Cs2NaInI4 (P2/m)

Cs2NaInI4 was modelled from Cs2RbInI4 (P2/m) by replacing Rb by Na.

Method
Structure relaxed by r2SCAN in our DFT code. Also run on that structure: the hybrid HSE06 (VASP). Relaxed separately: PBEsol (our DFT code).

Computing times, on virtual CPUs of a shared AMD EPYC server
Method | k-points | One run
r2SCAN (our DFT code) | 3×5×3 | 48 s on 1 CPU
PBEsol (our DFT code) | 3×5×3 | 28 s on 1 CPU
r2SCAN+rVV10 (our DFT code) | 3×5×3 | 37 s on 1 CPU
mBEEF (VASP) | 3×5×3 | not given
HSE06 (VASP) | 2×3×2 | not given
CAM-B3LYP (our DFT code) | 2×3×2 | 1.9 min on 1 CPU
One run is the wall time to compute the 8-atom cell from scratch, at fixed geometry with those k-points, plus any analysis of its bands, orbitals and charges, which differs between methods.

Spin-orbit coupling is left out of the properties listed below, though the crystal holds I. The formation energy's elemental references include the I2 molecule.

Structure
data_Cs2NaInI4
_symmetry_space_group_name_H-M 'P2/m'
_symmetry_Int_Tables_number 10
_cell_length_a 8.882
_cell_length_b 5.086
_cell_length_c 8.966
_cell_angle_alpha 90
_cell_angle_beta 108.84
_cell_angle_gamma 90
loop_
_atom_site_label
_atom_site_fract_x
_atom_site_fract_y
_atom_site_fract_z
Na1 0 0.5 0.5
In1 0.5 0 0.5
I1 0.2264 0 0.709
I2 0.2495 0.5 0.287
Cs1 0 0 0
Cs2 0.5 0.5 0

Stability
At 0 K, r2SCAN finds a vibration that is very soft or unstable.

Properties
Property | Method and value
Band gap (eV) | r2SCAN gives 3.04, HSE06 gives 3.43, PBEsol gives 2.53
Formation energy (eV/atom) | r2SCAN gives −1.474, PBEsol gives −1.317
Volume per atom (Å³) | r2SCAN gives 47.91, PBEsol gives 45.30
Bulk modulus (GPa) | PBEsol gives 13
Harmonic-mean electron mass (m_e) | r2SCAN gives 0.569, PBEsol gives 0.505
Harmonic-mean hole mass (m_e) | PBEsol gives 0.88

In r2SCAN the gap is indirect; the valence edge is mainly I p and In s; the conduction edge is mainly In p. CAM-B3LYP typically makes a semiconductor's gap 2.5 eV too wide. The hybrid CAM-B3LYP in our DFT code disagrees on the band gap, giving 6.07 eV.